Relaxed structures: Ga4AlBN6

In Ga4AlBN6, every Ga atom was replaced by Sc or In. Each began in the structure of Ga4AlBN6, and the atoms and the lattice relaxed within its symmetry.

Ga4AlBN6 (P3m1), unstable to distortion according to a learned potential, relaxed in r2SCAN:
{"group": "P3m1", "cell": {"a": 3.082, "c": 15.081}, "sites": [["Al", "1a", 0, 0, 0.1722], ["B", "1a", 0, 0, 0.5073], ["Ga", "1a", 0, 0, 0.8276], ["Ga", "1c", "2/3", "1/3", 0.0023], ["Ga", "1c", "2/3", "1/3", 0.3437], ["Ga", "1c", "2/3", "1/3", 0.6529], ["N", "1a", 0, 0, 0.2963], ["N", "1a", 0, 0, 0.6074], ["N", "1a", 0, 0, 0.9556], ["N", "1c", "2/3", "1/3", 0.1308], ["N", "1c", "2/3", "1/3", 0.4729], ["N", "1c", "2/3", "1/3", 0.7809]]}

Ga4AlBN6 (P3m1), unstable to distortion according to a learned potential, relaxed in PBEsol:
{"group": "P3m1", "cell": {"a": 3.079, "c": 15.101}, "sites": [["Al", "1a", 0, 0, 0.1723], ["B", "1a", 0, 0, 0.5069], ["Ga", "1a", 0, 0, 0.8276], ["Ga", "1c", "2/3", "1/3", 0.0024], ["Ga", "1c", "2/3", "1/3", 0.3441], ["Ga", "1c", "2/3", "1/3", 0.653], ["N", "1a", 0, 0, 0.2966], ["N", "1a", 0, 0, 0.6071], ["N", "1a", 0, 0, 0.9554], ["N", "1c", "2/3", "1/3", 0.1306], ["N", "1c", "2/3", "1/3", 0.4733], ["N", "1c", "2/3", "1/3", 0.7808]]}

Sc4AlBN6 (P3m1), unstable to distortion according to a learned potential, relaxed in r2SCAN:
{"group": "P3m1", "cell": {"a": 3.36, "c": 15.299}, "sites": [["Al", "1a", 0, 0, 0.1763], ["B", "1a", 0, 0, 0.5103], ["N", "1a", 0, 0, 0.2979], ["N", "1a", 0, 0, 0.6035], ["N", "1a", 0, 0, 0.9589], ["N", "1c", "2/3", "1/3", 0.1429], ["N", "1c", "2/3", "1/3", 0.4802], ["N", "1c", "2/3", "1/3", 0.7764], ["Sc", "1a", 0, 0, 0.8212], ["Sc", "1c", "2/3", "1/3", 0.0038], ["Sc", "1c", "2/3", "1/3", 0.3408], ["Sc", "1c", "2/3", "1/3", 0.6378]]}

Sc4AlBN6 (P3m1), unstable to distortion according to a learned potential, relaxed in PBEsol:
{"group": "P3m1", "cell": {"a": 3.343, "c": 15.214}, "sites": [["Al", "1a", 0, 0, 0.1757], ["B", "1a", 0, 0, 0.5095], ["N", "1a", 0, 0, 0.2984], ["N", "1a", 0, 0, 0.6037], ["N", "1a", 0, 0, 0.9588], ["N", "1c", "2/3", "1/3", 0.1424], ["N", "1c", "2/3", "1/3", 0.4805], ["N", "1c", "2/3", "1/3", 0.7769], ["Sc", "1a", 0, 0, 0.8212], ["Sc", "1c", "2/3", "1/3", 0.0034], ["Sc", "1c", "2/3", "1/3", 0.3411], ["Sc", "1c", "2/3", "1/3", 0.6383]]}

In4AlBN6 (P3m1), unstable to distortion according to a learned potential, relaxed in r2SCAN:
{"group": "P3m1", "cell": {"a": 3.336, "c": 16.389}, "sites": [["Al", "1a", 0, 0, 0.1779], ["B", "1a", 0, 0, 0.5067], ["In", "1a", 0, 0, 0.8284], ["In", "1c", "2/3", "1/3", 0.0112], ["In", "1c", "2/3", "1/3", 0.3436], ["In", "1c", "2/3", "1/3", 0.6456], ["N", "1a", 0, 0, 0.2902], ["N", "1a", 0, 0, 0.5957], ["N", "1a", 0, 0, 0.9578], ["N", "1c", "2/3", "1/3", 0.143], ["N", "1c", "2/3", "1/3", 0.4748], ["N", "1c", "2/3", "1/3", 0.7751]]}

In4AlBN6 (P3m1), unstable to distortion according to a learned potential, relaxed in PBEsol:
{"group": "P3m1", "cell": {"a": 3.322, "c": 16.394}, "sites": [["Al", "1a", 0, 0, 0.1776], ["B", "1a", 0, 0, 0.506], ["In", "1a", 0, 0, 0.8287], ["In", "1c", "2/3", "1/3", 0.0114], ["In", "1c", "2/3", "1/3", 0.344], ["In", "1c", "2/3", "1/3", 0.6462], ["N", "1a", 0, 0, 0.2903], ["N", "1a", 0, 0, 0.5953], ["N", "1a", 0, 0, 0.9577], ["N", "1c", "2/3", "1/3", 0.1428], ["N", "1c", "2/3", "1/3", 0.4749], ["N", "1c", "2/3", "1/3", 0.7752]]}

Sc4AlBN6 (P3m1), held on the lattice of Ga4AlBN6, relaxed in r2SCAN:
{"group": "P3m1", "cell": {"a": 3.082, "c": 15.081}, "sites": [["Al", "1a", 0, 0, 0.1771], ["B", "1a", 0, 0, 0.5037], ["N", "1a", 0, 0, 0.2948], ["N", "1a", 0, 0, 0.5975], ["N", "1a", 0, 0, 0.9581], ["N", "1c", "2/3", "1/3", 0.1428], ["N", "1c", "2/3", "1/3", 0.4781], ["N", "1c", "2/3", "1/3", 0.7749], ["Sc", "1a", 0, 0, 0.8263], ["Sc", "1c", "2/3", "1/3", 0.0094], ["Sc", "1c", "2/3", "1/3", 0.3447], ["Sc", "1c", "2/3", "1/3", 0.6427]]}

Sc4AlBN6 (P3m1), held on the lattice of Ga4AlBN6, relaxed in PBEsol:
{"group": "P3m1", "cell": {"a": 3.079, "c": 15.101}, "sites": [["Al", "1a", 0, 0, 0.1769], ["B", "1a", 0, 0, 0.5032], ["N", "1a", 0, 0, 0.2952], ["N", "1a", 0, 0, 0.5974], ["N", "1a", 0, 0, 0.9579], ["N", "1c", "2/3", "1/3", 0.1422], ["N", "1c", "2/3", "1/3", 0.4784], ["N", "1c", "2/3", "1/3", 0.775], ["Sc", "1a", 0, 0, 0.8264], ["Sc", "1c", "2/3", "1/3", 0.0091], ["Sc", "1c", "2/3", "1/3", 0.3451], ["Sc", "1c", "2/3", "1/3", 0.643]]}
